Tetragonal Y4BiSbS4 from first principles

This crystal was built from Gd2BiO2 (I4/mmm) by making a 1 + 1 superlattice of Bi and Sb (100) planes, then replacing O by S, then replacing Gd by Y.

How was it computed?
Our DFT code relaxed the cell in PBEsol, with our DFT code's soft PAW datasets, plane waves to 420 eV, Gaussian smearing of 0.1 eV. That geometry also served for the hybrid HSE06 (our DFT code). A copy was also relaxed with the machine-learned potential MACE-MPA-0.

Computing times, on virtual CPUs of a shared AMD EPYC server
Method | k-points | One run
PBEsol (our DFT code) | 8×8×3 | 38 s on 1 CPU
OFR2 (VASP) | 8×8×3 | not given
HSE06 (our DFT code) | 8×8×3 | 86 s on 8 CPUs
MACE-MPA-0 | n/a | under 1 s on 1 CPU
One run is the wall time to compute the 10-atom cell from scratch, at fixed geometry with those k-points, plus any analysis of its bands, orbitals and charges, which differs between methods.

A machine-learned potential finds that this structure, once disturbed, distorts and gains at least 194 meV per atom. The formation energy's elemental references include the S8 molecule. HSE06 tends to make a metal's bands too wide and its moments too large, so a GGA is often nearer to measurement. The density of states is a broadened average over interpolated bands, and can be 20% or more from the value at the Fermi level itself.

What does the calculation predict?
Formation energy (eV/atom): PBEsol gives −1.355, MACE-MPA-0 gives −1.306
Volume per atom (Å³): PBEsol gives 26.09, MACE-MPA-0 gives 27.49
Density of states at E_F (states/eV per atom): PBEsol gives 0.53, HSE06 gives 0.40
Highest phonon at Γ (cm⁻¹): PBEsol gives 340, MACE-MPA-0 gives 311

It has no band gap in PBEsol, and the states at the Fermi level are mainly Sb p and Bi p. It has none in HSE06 either.

What is known of its stability?
At 0 K, PBEsol finds a vibration that is very soft or unstable.

Where are the atoms?
data_Y4BiSbS4
_symmetry_space_group_name_H-M 'P4/mmm'
_symmetry_Int_Tables_number 123
_cell_length_a 4.398
_cell_length_b 4.398
_cell_length_c 13.485
_cell_angle_alpha 90
_cell_angle_beta 90
_cell_angle_gamma 90
loop_
_atom_site_label
_atom_site_fract_x
_atom_site_fract_y
_atom_site_fract_z
S1 0 0.5 0.2481
Y1 0 0 0.3546
Y2 0.5 0.5 0.1405
Sb1 0 0 0
Bi1 0.5 0.5 0.5